Relaxed structures: TiFe

Films of TiFe with (110) faces were cut to different thicknesses. Each has the bulk's composition, and bare surfaces. The in-plane lattice was held at the bulk's, and all atoms relaxed.

TiFe (Pm-3m), relaxed in r2SCAN (VASP):
{"group": "Pm-3m", "cell": {"a": 2.939}, "sites": [["Fe", "1b", 0.5, 0.5, 0.5], ["Ti", "1a", 0, 0, 0]]}

The (110) surface of TiFe (Pm-3m), 4.1 Å film, relaxed in r2SCAN (VASP):
4
Lattice="2.939 0 0 0 4.1564 0 0 0 15.0594" pbc="T T F"
Ti 0 2.078 6.485
Fe 1.47 0 6.698
Fe 1.47 2.078 8.361
Ti 0 0 8.575

The (110) surface of TiFe (Pm-3m), 4.1 Å film, relaxed in PBEsol (VASP):
4
Lattice="2.9124 0 0 0 4.1187 0 0 0 15.0594" pbc="T T F"
Ti 0 2.059 6.489
Fe 1.456 0 6.707
Fe 1.456 2.059 8.353
Ti 0 0 8.57

The (110) surface of TiFe (Pm-3m), 8.2 Å film, relaxed in r2SCAN (VASP):
8
Lattice="2.939 0 0 0 4.1564 0 0 0 19.1781" pbc="T T F"
Ti 0 2.078 6.457
Fe 1.47 0 6.628
Ti 0 0 8.537
Fe 1.47 2.078 8.539
Fe 1.47 0 10.639
Ti 0 2.078 10.641
Fe 1.47 2.078 12.55
Ti 0 0 12.722

The (110) surface of TiFe (Pm-3m), 8.2 Å film, relaxed in PBEsol (VASP):
8
Lattice="2.9124 0 0 0 4.1187 0 0 0 19.1781" pbc="T T F"
Ti 0 2.059 6.485
Fe 1.456 0 6.651
Ti 0 0 8.545
Fe 1.456 2.059 8.548
Fe 1.456 0 10.631
Ti 0 2.059 10.633
Fe 1.456 2.059 12.527
Ti 0 0 12.693

The (110) surface of TiFe (Pm-3m), 12.4 Å film, relaxed in r2SCAN (VASP):
12
Lattice="2.939 0 0 0 4.1564 0 0 0 23.2969" pbc="T T F"
Ti 0 2.078 6.423
Fe 1.47 0 6.62
Ti 0 0 8.511
Fe 1.47 2.078 8.536
Fe 1.47 0 10.626
Ti 0 2.078 10.605
Ti 0 0 12.692
Fe 1.47 2.078 12.671
Fe 1.47 0 14.761
Ti 0 2.078 14.786
Fe 1.47 2.078 16.677
Ti 0 0 16.874

The (110) surface of TiFe (Pm-3m), 12.4 Å film, relaxed in PBEsol (VASP):
12
Lattice="2.9124 0 0 0 4.1187 0 0 0 23.2969" pbc="T T F"
Ti 0 2.059 6.47
Fe 1.456 0 6.669
Ti 0 0 8.541
Fe 1.456 2.059 8.56
Fe 1.456 0 10.636
Ti 0 2.059 10.615
Ti 0 0 12.682
Fe 1.456 2.059 12.661
Fe 1.456 0 14.737
Ti 0 2.059 14.756
Fe 1.456 2.059 16.628
Ti 0 0 16.826

The (110) surface of TiFe (Pm-3m), 16.5 Å film, relaxed in r2SCAN (VASP):
16
Lattice="2.939 0 0 0 4.1564 0 0 0 27.4156" pbc="T T F"
Ti 0 2.078 6.393
Fe 1.47 0 6.604
Ti 0 0 8.484
Fe 1.47 2.078 8.518
Fe 1.47 0 10.611
Ti 0 2.078 10.574
Ti 0 0 12.662
Fe 1.47 2.078 12.671
Fe 1.47 0 14.745
Ti 0 2.078 14.754
Ti 0 0 16.841
Fe 1.47 2.078 16.804
Fe 1.47 0 18.897
Ti 0 2.078 18.932
Fe 1.47 2.078 20.812
Ti 0 0 21.022

The (110) surface of TiFe (Pm-3m), 16.5 Å film, relaxed in PBEsol (VASP):
16
Lattice="2.9124 0 0 0 4.1187 0 0 0 27.4156" pbc="T T F"
Ti 0 2.059 6.46
Fe 1.456 0 6.669
Ti 0 0 8.535
Fe 1.456 2.059 8.562
Fe 1.456 0 10.64
Ti 0 2.059 10.605
Ti 0 0 12.672
Fe 1.456 2.059 12.68
Fe 1.456 0 14.735
Ti 0 2.059 14.744
Ti 0 0 16.811
Fe 1.456 2.059 16.776
Fe 1.456 0 18.853
Ti 0 2.059 18.881
Fe 1.456 2.059 20.746
Ti 0 0 20.955
